Computed properties of Ta2MoWIr6Co6 (Imm2)

This crystal was derived from TaWIr3Co3 (Amm2; itself made from WCo3 by substitution) by replacing 50% of the W by Mo in an ordered pattern.

How was it computed?
r2SCAN: meta-GGA DFT (our DFT code), gave the structure
HSE06: hybrid DFT (our DFT code), at the r2SCAN geometry
PBEsol: plane-wave DFT (our DFT code), relaxed for itself

Computing times, on virtual CPUs of a shared AMD EPYC server
Method | k-points | One run
r2SCAN (our DFT code) | 6×6×6 | 4.1 min on 1 CPU
r2SCAN (VASP) | 6×6×6 | not given
PBEsol (our DFT code) | 6×6×6 | 2.5 min on 1 CPU
mTASK (VASP) | 6×6×6 | not given
r2SCAN (our DFT code, second run) | 6×6×6 | 2.3 min on 1 CPU
HSE06 (our DFT code) | 6×6×6 | 2 min on 16 CPUs
HSE12 (our DFT code) | 6×6×6 | 2.4 min on 16 CPUs
One run is the wall time to compute the 16-atom cell from scratch, at fixed geometry with those k-points, plus any analysis of its bands, orbitals and charges, which differs between methods.

The properties listed below are for a state with no moment on Co. HSE06 tends to make a metal's bands too wide and its moments too large, so a GGA is often nearer to measurement. The density of states is a broadened average over interpolated bands, and can be 20% or more from the value at the Fermi level itself.

Where are the atoms?
The crystal is orthorhombic (Imm2). Its primitive cell in extended XYZ format, in Å:
16
Lattice="0 -5.3951 0 4.2789 -2.6975 4.5864 -4.2789 2.6975 4.5864" pbc="T T T"
Co 2.139 -3.949 3.805
Co -2.139 -3.947 3.806
Co 0 0 7.673
Co 0 -2.698 3.087
Co 2.139 -1.446 3.805
Co -2.139 -1.448 3.806
Ta -0.002 0 3.09
Ta 0.002 -2.698 7.676
Mo 2.139 -5.395 6.203
W -2.139 0 6.201
Ir 0 -4.042 5.31
Ir 0 -1.345 0.723
Ir -2.139 -2.698 6.084
Ir 2.139 -2.698 6.081
Ir 0 -1.353 5.31
Ir 0 -4.05 0.723

What does the calculation predict?
Formation energy (eV/atom): r2SCAN gives −0.239, PBEsol gives −0.334
Volume per atom (Å³): r2SCAN gives 13.23, PBEsol gives 13.09
Bulk modulus (GPa): PBEsol gives 324
Density of states within 0.4 eV of E_F (states/eV per atom): r2SCAN gives 0.68, HSE06 gives 0.41, PBEsol gives 0.74

It has no band gap in r2SCAN, and the states at the Fermi level are mainly Co d and Ir d. It has none in HSE06 or HSE12 either.

What is known of its stability?
At 0 K, PBEsol finds no imaginary vibration at the zone centre. Its r2SCAN energy of mixing from TaWIr3Co3 and TaMoIr3Co3 in the Amm2 structure is +23 meV/atom.